RuRh3Sn8 (P422)

This crystal was modelled from RuSn2 (I4/mcm) by replacing 75% of the Ru by Rh in an ordered pattern.

How was it computed?
Structure relaxed by r2SCAN in our DFT code. Relaxed separately: the hybrid HSE06 (our DFT code), PBEsol (our DFT code) and the machine-learned potential SevenNet-0.

Computing times, on virtual CPUs of a shared AMD EPYC server
Method | k-points | One run
r2SCAN (our DFT code) | 5×5×5 | 64 s on 1 CPU
PBEsol (our DFT code) | 5×5×5 | 40 s on 1 CPU
TM (VASP) | 5×5×5 | not given
HSE06 (our DFT code) | 5×5×5 | 74 s on 6 CPUs
SevenNet-0 | n/a | under 1 s on 1 CPU
One run is the wall time to compute the 12-atom cell from scratch, at fixed geometry with those k-points, plus any analysis of its bands, orbitals and charges, which differs between methods.

HSE06 tends to make a metal's bands too wide and its moments too large, so a GGA is often nearer to measurement. The density of states is a broadened average over interpolated bands, and can be 20% or more from the value at the Fermi level itself.

What does the calculation predict?
Property | r2SCAN | HSE06 | PBEsol | SevenNet-0
Formation energy (eV/atom) | −0.300 | −0.449 | −0.399 | −0.384
Volume per atom (Å³) | 19.66 | 19.36 | 19.32 | 20.35
Bulk modulus (GPa) | n/a | n/a | 129 | 104
Density of states within 0.4 eV of E_F (states/eV per atom) | 0.38 | 0.29 | 0.42 | n/a
Shear modulus (GPa) | n/a | n/a | 62 | 21
Debye temperature from elasticity (K) | n/a | n/a | 313 | 184

It has no band gap in r2SCAN, and the states at the Fermi level are mainly Sn p and Rh d. It has none in HSE06 either.

What is known of its stability?
At 0 K, r2SCAN finds no imaginary vibration at the zone centre.

Where are the atoms?
The crystal is tetragonal (P422). Its primitive cell in extended XYZ format, in Å:
12
Lattice="0 0 -5.7113 0 6.4265 0 6.4265 0 0" pbc="T T T"
Rh 0 0 -4.283
Rh 3.213 3.213 -1.428
Rh 3.213 3.213 -4.283
Ru 0 0 -1.428
Sn 1.034 4.269 -0.009
Sn 4.269 1.034 -2.847
Sn 2.158 5.393 -2.847
Sn 5.393 2.158 -0.009
Sn 2.158 1.034 -0.009
Sn 5.393 4.269 -2.847
Sn 1.034 2.158 -2.847
Sn 4.269 5.393 -0.009